Computed properties of Hf3ZrCN3 (I4mm)

The starting structure is that of HfN (Fm-3m), with 1/4 of the N replaced by C and 1/4 of the Hf replaced by Zr in one ordered arrangement.

PBE: plane-wave DFT (GPAW), gave the structure
MACE-MPA-0: machine-learned potential, relaxed for itself

Computing times, on virtual CPUs of a shared server
Method | k-points | One run
PBE (GPAW) | 12×12×12 | 5.8 min on 8 CPUs
r2SCAN (VASP) | 12×12×12 | not given
MACE-MPA-0 | n/a | under 1 s on 1 CPU
One run is the wall time to compute the 8-atom cell from scratch, at fixed geometry with those k-points, plus any analysis of its bands, orbitals and charges, which differs between methods.

The density of states is a broadened average over interpolated bands, and can be 20% or more from the value at the Fermi level itself. The formation energy's elemental references include diamond-cubic C.

Formation energy (eV/atom): PBE gives −1.570, MACE-MPA-0 gives −1.654
Volume per atom (Å³): PBE gives 12.06, MACE-MPA-0 gives 11.92
Bulk modulus (GPa): MACE-MPA-0 gives 287
Density of states at E_F (states/eV per atom): PBE gives 0.27

It has no band gap in PBE, and the states at the Fermi level are mainly Hf d and Zr d.

At 0 K, MACE-MPA-0 finds no imaginary vibration in a supercell of 64 atoms.

Tetragonal, I4mm (No. 107), with a = 4.582 Å, c = 9.193 Å
C 2a (0, 0, 0.752)
N 2a (0, 0, 0.247), 4b (0, 1/2, 0.000)
Zr 2a (0, 0, 0.505)
Hf 2a (0, 0, 0.995), 4b (0, 1/2, 0.250)